Relaxed structures: Sr2AuC

The outermost plane of Au on both faces of a (001) film of Sr2AuC was replaced by Al, As or Hg. The film has 16 atoms in its cell. They relaxed, at the in-plane lattice that an earlier step gave it.

A (001) film of Sr2AuC, about 10 Å thick, relaxed in PBEsol (Quantum ESPRESSO):
16
Lattice="9.8678 0.0004 0 -0.8167 3.9303 0 0 0 20.5191" pbc="T T F"
Sr 4.235 0.88 6.44
Sr 7.779 1.616 6.547
C 5.584 3.21 6.638
Au 0.905 0.188 6.731
C 3.613 0.751 8.958
Sr 1.371 2.335 9
Sr 5.109 3.112 9.059
Au 8.32 3.779 9.05
Au 0.731 0.152 11.469
Sr 3.942 0.819 11.46
Sr 7.68 1.596 11.519
C 5.438 3.18 11.561
Au 8.146 3.743 13.788
C 3.467 0.72 13.881
Sr 1.272 2.314 13.972
Sr 4.816 3.051 14.079

A (001) film of Sr2AuC, about 10 Å thick, with Al for the outermost Au, relaxed in PBEsol (Quantum ESPRESSO):
16
Lattice="9.8678 0.0004 0 -0.8167 3.9303 0 0 0 20.6693" pbc="T T F"
Sr 5.031 1.045 5.618
Sr 8.2 1.704 6.521
C 5.974 3.291 6.478
Al 2.256 0.469 7.69
Au 8.955 3.911 8.645
Sr 4.599 3.006 8.744
C 3.34 0.694 9.241
Sr 1.411 2.343 10.2
Sr 7.64 1.587 10.47
C 5.711 3.237 11.429
Sr 4.452 0.925 11.925
Au 0.096 0.02 12.024
Al 6.795 3.462 12.98
Sr 0.851 2.227 14.148
C 3.077 0.639 14.191
Sr 4.02 2.885 15.052

A (001) film of Sr2AuC, about 10 Å thick, with As for the outermost Au, relaxed in PBEsol (Quantum ESPRESSO):
16
Lattice="9.8678 0.0004 0 -0.8167 3.9303 0 0 0 20.6693" pbc="T T F"
Sr 3.126 0.65 6.112
Sr 6.693 1.391 6.557
C 4.294 2.942 6.559
As 8.694 3.856 7.059
Sr 0.705 2.197 8.916
Sr 4.118 2.906 9.011
Au 7.337 3.574 9.186
C 2.845 0.591 9.84
C 6.207 3.34 10.829
Au 1.715 0.356 11.483
Sr 4.933 1.025 11.658
Sr 8.346 1.734 11.754
As 0.358 0.074 13.611
C 4.757 0.989 14.11
Sr 2.358 2.54 14.113
Sr 5.925 3.281 14.557

A (001) film of Sr2AuC, about 10 Å thick, with Hg for the outermost Au, relaxed in PBEsol (Quantum ESPRESSO):
16
Lattice="9.8678 0.0004 0 -0.8167 3.9303 0 0 0 20.6693" pbc="T T F"
Sr 4.265 0.886 6.412
Sr 7.664 1.593 6.537
C 5.577 3.209 6.621
Hg 0.983 0.204 6.723
C 3.509 0.729 8.96
Sr 4.999 3.089 9.085
Au 8.312 3.777 9.059
Sr 1.371 2.335 9.197
Sr 7.68 1.596 11.472
Au 0.74 0.154 11.611
Sr 4.052 0.842 11.584
C 5.543 3.202 11.709
Hg 8.068 3.727 13.947
C 3.474 0.722 14.049
Sr 1.387 2.338 14.132
Sr 4.786 3.044 14.257
